Relaxed structures: Ta2MoCo9

Films of Ta2MoCo9 with (0001) faces were cut to different thicknesses. Each has the bulk's composition, and bare surfaces. Indices refer to the conventional cell of the ordered crystal (P-3m1). On the cubic axes of the simpler crystal in which Mo and Ta aren't told apart, (0001) is of the type {111}. The in-plane lattice was held at the bulk's, and all atoms relaxed.

Ta2MoCo9 (P-3m1), relaxed in PBEsol:
{"group": "P-3m1", "cell": {"a": 5.053, "c": 6.188}, "sites": [["Co", "3f", 0, 0.5, 0.5], ["Co", "6i", 0.165, 0.3299, 0.8289], ["Mo", "1b", 0, 0, 0.5], ["Ta", "2d", "1/3", "2/3", 0.1642]]}

Ta2MoCo9 (P-3m1), relaxed in r2SCAN+rVV10:
{"group": "P-3m1", "cell": {"a": 5.055, "c": 6.189}, "sites": [["Co", "3f", 0, 0.5, 0.5], ["Co", "6i", 0.165, 0.33, 0.829], ["Mo", "1b", 0, 0, 0.5], ["Ta", "2d", "1/3", "2/3", 0.164]]}

The (0001) surface of Ta2MoCo9 (P-3m1), 6.2 Å film, spin-polarized, relaxed in r2SCAN:
12
Lattice="5.0691 0 0 -2.5346 4.39 0 0 0 17.1556" pbc="T T F"
Co 0 1.495 6.536
Ta 2.535 1.463 6.479
Co -1.24 3.643 6.536
Co 1.24 3.643 6.536
Mo 0 0 8.578
Co 2.535 0 8.578
Co -1.267 2.195 8.578
Co 1.267 2.195 8.578
Co 1.294 0.747 10.619
Co 3.775 0.747 10.619
Co 2.535 2.895 10.619
Ta 0 2.927 10.677

The (0001) surface of Ta2MoCo9 (P-3m1), 6.2 Å film, spin-polarized, relaxed in PBEsol:
12
Lattice="5.0528 0 0 -2.5264 4.3758 0 0 0 17.1556" pbc="T T F"
Ta 2.526 1.459 6.542
Co 0 1.464 6.58
Co -1.259 3.644 6.58
Co 1.259 3.644 6.58
Mo 0 0 8.578
Co 2.526 0 8.578
Co -1.263 2.188 8.578
Co 1.263 2.188 8.578
Co 1.268 0.732 10.575
Co 3.785 0.732 10.575
Ta 0 2.917 10.613
Co 2.526 2.912 10.575

The (0001) surface of Ta2MoCo9 (P-3m1), 6.2 Å film, spin-polarized, relaxed in r2SCAN+rVV10:
12
Lattice="5.055 0 0 -2.5275 4.3778 0 0 0 17.1556" pbc="T T F"
Co 0 1.49 6.54
Ta 2.528 1.459 6.482
Co -1.238 3.633 6.54
Co 1.238 3.633 6.54
Mo 0 0 8.578
Co 2.528 0 8.578
Co -1.264 2.189 8.578
Co 1.264 2.189 8.578
Co 1.29 0.745 10.615
Co 3.765 0.745 10.615
Co 2.528 2.888 10.615
Ta 0 2.919 10.674

The (0001) surface of Ta2MoCo9 (P-3m1), 12.4 Å film, relaxed in r2SCAN:
24
Lattice="5.0691 0 0 -2.5346 4.39 0 0 0 23.3441" pbc="T T F"
Ta 2.535 1.463 6.542
Co 0 1.453 6.579
Co -1.277 3.664 6.579
Co 1.277 3.664 6.579
Mo 0 0 8.494
Co 2.535 0.011 8.582
Co 1.276 2.19 8.582
Co 3.793 2.19 8.582
Co 1.251 0.722 10.613
Co 3.818 0.722 10.613
Co 2.535 2.946 10.613
Ta 0 2.927 10.677
Co 0 1.444 12.731
Ta 2.535 1.463 12.668
Co -1.284 3.668 12.731
Co 1.284 3.668 12.731
Mo 0 0 14.85
Co -1.258 2.2 14.762
Co 1.258 2.2 14.762
Co 0 4.379 14.762
Co 1.258 0.726 16.765
Co 3.811 0.726 16.765
Ta 0 2.927 16.802
Co 2.535 2.937 16.765

The (0001) surface of Ta2MoCo9 (P-3m1), 12.4 Å film, relaxed in PBEsol:
24
Lattice="5.0528 0 0 -2.5264 4.3758 0 0 0 23.3441" pbc="T T F"
Co 0 1.455 6.595
Ta 2.526 1.459 6.555
Co -1.266 3.648 6.595
Co 1.266 3.648 6.595
Mo 0 0 8.514
Co 2.526 0.015 8.59
Co 1.277 2.18 8.59
Co 3.776 2.18 8.59
Co 1.246 0.719 10.616
Co 3.807 0.719 10.616
Co 2.526 2.937 10.616
Ta 0 2.917 10.677
Co 0 1.439 12.728
Ta 2.526 1.459 12.667
Co -1.28 3.656 12.728
Co 1.28 3.656 12.728
Mo 0 0 14.83
Co -1.25 2.196 14.754
Co 1.25 2.196 14.754
Co 0 4.36 14.754
Co 1.26 0.728 16.749
Co 3.792 0.728 16.749
Co 2.526 2.921 16.749
Ta 0 2.917 16.789

The (0001) surface of Ta2MoCo9 (P-3m1), 12.4 Å film, relaxed in r2SCAN+rVV10:
24
Lattice="5.055 0 0 -2.5275 4.3778 0 0 0 23.3441" pbc="T T F"
Ta 2.528 1.459 6.549
Co 0 1.45 6.59
Co -1.272 3.653 6.59
Co 1.272 3.653 6.59
Mo 0 0 8.506
Co 2.528 0.011 8.589
Co 1.273 2.183 8.589
Co 3.782 2.183 8.589
Co 1.248 0.72 10.616
Co 3.807 0.72 10.616
Co 2.528 2.937 10.616
Ta 0 2.919 10.678
Co 0 1.441 12.728
Ta 2.528 1.459 12.666
Co -1.28 3.657 12.728
Co 1.28 3.657 12.728
Mo 0 0 14.838
Co -1.254 2.194 14.755
Co 1.254 2.194 14.755
Co 0 4.367 14.755
Co 1.256 0.725 16.754
Co 3.799 0.725 16.754
Ta 0 2.919 16.795
Co 2.528 2.928 16.754

The (0001) surface of Ta2MoCo9 (P-3m1), 18.6 Å film, relaxed in r2SCAN:
36
Lattice="5.0691 0 0 -2.5346 4.39 0 0 0 29.5326" pbc="T T F"
Ta 2.535 1.463 6.532
Co 0 1.452 6.571
Co -1.277 3.664 6.571
Co 1.277 3.664 6.571
Mo 0 0 8.483
Co 2.535 0.01 8.573
Co 1.276 2.19 8.573
Co 3.793 2.19 8.573
Co 1.251 0.722 10.607
Co 3.818 0.722 10.607
Co 2.535 2.945 10.607
Ta 0 2.927 10.656
Co 0 1.449 12.727
Ta 2.535 1.463 12.669
Co -1.28 3.666 12.727
Co 1.28 3.666 12.727
Mo 0 0 14.766
Co 2.535 0 14.766
Co -1.267 2.195 14.766
Co 1.267 2.195 14.766
Co 1.254 0.724 16.805
Co 3.815 0.724 16.805
Co 2.535 2.941 16.805
Ta 0 2.927 16.864
Co 0 1.445 18.926
Ta 2.535 1.463 18.877
Co -1.283 3.668 18.926
Co 1.283 3.668 18.926
Mo 0 0 21.049
Co -1.259 2.2 20.959
Co 1.259 2.2 20.959
Co 0 4.38 20.959
Co 1.257 0.726 22.962
Co 3.812 0.726 22.962
Ta 0 2.927 23.001
Co 2.535 2.938 22.962

The (0001) surface of Ta2MoCo9 (P-3m1), 18.6 Å film, relaxed in PBEsol:
36
Lattice="5.0528 0 0 -2.5264 4.3758 0 0 0 29.5326" pbc="T T F"
Co 0 1.455 6.595
Ta 2.526 1.459 6.555
Co -1.267 3.649 6.595
Co 1.267 3.649 6.595
Mo 0 0 8.514
Co 2.526 0.015 8.59
Co 1.276 2.181 8.59
Co 3.777 2.181 8.59
Co 1.247 0.72 10.618
Co 3.806 0.72 10.618
Co 2.526 2.936 10.618
Ta 0 2.917 10.666
Co 0 1.444 12.732
Ta 2.526 1.459 12.68
Co -1.276 3.654 12.732
Co 1.276 3.654 12.732
Mo 0 0 14.766
Co 2.526 0 14.766
Co -1.263 2.188 14.766
Co 1.263 2.188 14.766
Co 1.25 0.722 16.8
Co 3.802 0.722 16.8
Co 2.526 2.932 16.8
Ta 0 2.917 16.853
Co 0 1.439 18.914
Ta 2.526 1.459 18.866
Co -1.28 3.656 18.914
Co 1.28 3.656 18.914
Co -1.251 2.195 20.943
Co 1.251 2.195 20.943
Co 0 4.361 20.943
Mo 0 0 21.019
Co 1.26 0.727 22.938
Co 3.793 0.727 22.938
Co 2.526 2.921 22.938
Ta 0 2.917 22.978

The (0001) surface of Ta2MoCo9 (P-3m1), 18.6 Å film, relaxed in r2SCAN+rVV10:
36
Lattice="5.055 0 0 -2.5275 4.3778 0 0 0 29.5326" pbc="T T F"
Ta 2.528 1.459 6.547
Co 0 1.45 6.59
Co -1.272 3.653 6.59
Co 1.272 3.653 6.59
Mo 0 0 8.504
Co 2.528 0.011 8.589
Co 1.273 2.184 8.589
Co 3.782 2.184 8.589
Co 1.248 0.721 10.618
Co 3.807 0.721 10.618
Co 2.528 2.936 10.618
Ta 0 2.919 10.666
Co 0 1.445 12.732
Ta 2.528 1.459 12.675
Co -1.276 3.655 12.732
Co 1.276 3.655 12.732
Mo 0 0 14.766
Co 2.528 0 14.766
Co -1.264 2.189 14.766
Co 1.264 2.189 14.766
Co 1.251 0.722 16.8
Co 3.804 0.722 16.8
Co 2.528 2.933 16.8
Ta 0 2.919 16.857
Co 0 1.441 18.914
Ta 2.528 1.459 18.867
Co -1.279 3.657 18.914
Co 1.279 3.657 18.914
Co -1.255 2.194 20.944
Co 1.255 2.194 20.944
Co 0 4.367 20.944
Mo 0 0 21.029
Co 1.255 0.725 22.942
Co 3.8 0.725 22.942
Co 2.528 2.928 22.942
Ta 0 2.919 22.985
